Crystal record: C8H12Hg2I4N4Se2 (P-1)

This crystal was built from C8H12Hg2I4N4S2 (P-1) by replacing S by Se.

The geometry is from PBEsol (our DFT code, 420 eV cutoff) under symmetry constraints. Single-point runs followed with the hybrid HSE06 (VASP) and r2SCAN (VASP).

Computing times, on virtual CPUs of a shared AMD EPYC server
Method | k-points | One run
PBEsol (our DFT code) | 4×2×2 | 78 s on 1 CPU
r2SCAN (VASP) | 4×2×2 | not given
HSE06 (VASP) | 3×2×2 | not given
HISS (our DFT code) | 3×2×2 | 2.4 min on 2 CPUs
One run is the wall time to compute the 32-atom cell from scratch, at fixed geometry with those k-points, plus any analysis of its bands, orbitals and charges, which differs between methods. Semilocal runs correct the energies, forces and stresses of HSE06 (VASP) and HISS (our DFT code) for a coarse k-mesh, and a single run's time leaves them out.

Spin-orbit coupling is left out of the properties listed below, though the crystal holds Hg and I. The formation energy's elemental references include diamond-cubic C and the I2 molecule. The HSE06 k-mesh is coarse, which can put its gap about 0.05 eV off.

Triclinic, P-1 (No. 2), with a = 5.588 Å, b = 9.268 Å, c = 10.865 Å, α = 102.8°, β = 91.2°, γ = 99.5°
H 2i (0.521, 0.059, 0.2596), 2i (0.224, 0.879, 0.0542), 2i (0.024, 0.175, 0.6578), 2i (0.233, 0.079, 0.5627), 2i (0.963, 0.018, 0.3396), 2i (0.373, 0.627, 0.0115)
C 2i (0.370, 0.281, 0.8342), 2i (0.483, 0.057, 0.7903), 2i (0.372, 0.855, 0.1096), 2i (0.143, 0.091, 0.6527)
N 2i (0.325, 0.142, 0.7568), 2i (0.445, 0.718, 0.0847)
Se 2i (0.200, 0.440, 0.8301)
I 2i (0.096, 0.246, 0.1798), 2i (0.318, 0.679, 0.4897)
Hg 2i (0.499, 0.438, 0.3139)

Property | Method and value
Band gap (eV) | PBEsol gives 2.28, HSE06 gives 3.29, r2SCAN gives 2.65
Formation energy (eV/atom) | PBEsol gives −0.193
Volume per atom (Å³) | PBEsol gives 16.88
Harmonic-mean electron mass (m_e) | PBEsol gives 1.025

In PBEsol the gap is nearly direct; the valence edge is mainly I p and Se p; the conduction edge is mainly Hg s and I p. The machine-learned potential MACE-MPA-0 has no result, as it relaxes the crystal to another structure.

At 0 K, PBEsol finds no imaginary vibration at the zone centre.